Relaxed structures: CuGaS2

The amount of Ge in CuGaS2 was varied, by putting it in place of one Ga atom in cells of 32 and 16 atoms. In each cell the atoms and the lattice relaxed.

Ge substituting for Ga in CuGaS2 (Pmn21), 12.5% Ge, relaxed in r2SCAN:
32
Lattice="0 7.4428 -5.2797 0 -7.5166 -5.3841 -7.6656 -0.0369 -5.3319" pbc="T T T"
Ge -5.749 0.873 -13.818
S -7.637 -2.928 -12.673
Ga -3.746 -1.079 -11.461
Cu -7.645 -4.701 -11.224
Cu -3.806 2.844 -11.205
S -5.749 -1.009 -10.109
S -5.749 -4.768 -9.995
S -1.864 -1.058 -10.008
S -5.749 2.79 -10.028
Ga -5.749 0.938 -8.822
Ga -2.01 0.942 -8.763
Cu -5.749 -2.974 -8.608
Cu -1.872 -2.944 -8.565
Cu -5.749 4.563 -8.57
Cu -1.961 4.536 -8.513
S -3.816 -2.882 -7.412
S -7.584 0.923 -7.377
S -3.914 0.923 -7.377
S -3.862 4.589 -7.289
S -3.441 -6.513 -7.233
S -0.391 0.967 -7.18
Ga -7.626 -1.076 -6.142
Ga -3.872 -1.076 -6.142
Ga -0.087 -1.042 -6.129
Cu -0.027 2.881 -5.873
Cu -3.853 2.816 -5.84
S -5.749 -1.052 -4.801
S -1.899 -4.645 -4.68
S -1.969 -1.021 -4.676
S -1.934 2.834 -4.628
Ga -1.823 0.979 -3.431
S -0.016 -2.845 -2.08

Ge substituting for Ga in CuGaS2 (Pmn21), 12.5% Ge, relaxed in PBE:
32
Lattice="0 7.5518 -5.3643 0 -7.5986 -5.4308 -7.7262 -0.0234 -5.3975" pbc="T T T"
S -7.712 -2.938 -12.838
Ga -3.781 -1.075 -11.593
Cu -3.839 2.895 -11.34
S -5.795 -4.702 -10.186
S -5.795 -1.004 -10.207
S -1.885 -1.061 -10.116
S -5.795 2.861 -10.142
Ga -5.795 0.982 -8.923
Ga -2.008 0.97 -8.862
Ge -5.795 -6.524 -8.713
Cu -5.795 -2.971 -8.701
Cu -1.905 -2.962 -8.671
Cu -5.795 4.652 -8.676
Cu -1.958 4.613 -8.637
S -3.853 -2.926 -7.482
S -7.656 0.949 -7.452
S -3.933 0.949 -7.452
S -3.877 4.66 -7.407
S -3.516 -6.59 -7.301
S -0.347 0.985 -7.268
Ga -7.684 -1.087 -6.206
Ga -3.906 -1.087 -6.206
Ga -0.082 -1.052 -6.196
Cu -0.004 -4.704 -5.983
Cu -3.859 2.871 -5.95
Cu -0.024 2.919 -5.943
S -5.795 -1.048 -4.826
S -1.913 -4.703 -4.722
S -1.979 -1.038 -4.719
S -1.95 2.872 -4.689
Ga -1.855 0.994 -3.464
S -0.01 -2.903 -2.084

Ge substituting for Ga in CuGaS2 (Pmn21), 25% Ge, relaxed in r2SCAN:
16
Lattice="-3.864 -0.0627 -5.3248 3.864 -0.0627 -5.3248 0 -7.4787 -0.0884" pbc="T T T"
S -0.013 -2.922 -7.388
S -0.214 -6.546 -7.326
Ga -0.059 -1.105 -6.134
Cu -0.046 -4.688 -5.921
S 1.932 -4.66 -4.765
S 1.932 -0.983 -4.766
S -1.932 -4.694 -4.659
S -1.932 -1.127 -4.736
Ga 1.932 -6.499 -3.545
Ge -1.932 -6.535 -3.345
Cu 1.932 -2.886 -3.306
Cu -1.932 -2.925 -3.244
S 0.013 -2.859 -2.063
S 0.214 -6.483 -2.002
Ga 0.059 -1.042 -0.809
Cu 0.046 -4.626 -0.596

Ge substituting for Ga in CuGaS2 (Pmn21), 25% Ge, relaxed in PBE:
16
Lattice="-3.8752 -0.06 -5.423 3.8752 -0.06 -5.423 0 -7.5888 -0.085" pbc="T T T"
S 0.004 -2.972 -7.523
S -0.179 -6.639 -7.433
Ga -0.045 -1.127 -6.247
Cu -0.02 -4.742 -6.032
S -1.938 -4.695 -4.792
S 1.938 -4.732 -4.811
S -1.938 -1.17 -4.843
S 1.938 -1.012 -4.815
Ga 1.938 -6.599 -3.564
Ge -1.938 -6.6 -3.488
Cu -1.938 -2.96 -3.325
Cu 1.938 -2.942 -3.34
S -0.004 -2.912 -2.1
S 0.179 -6.579 -2.01
Ga 0.045 -1.067 -0.824
Cu 0.02 -4.682 -0.609
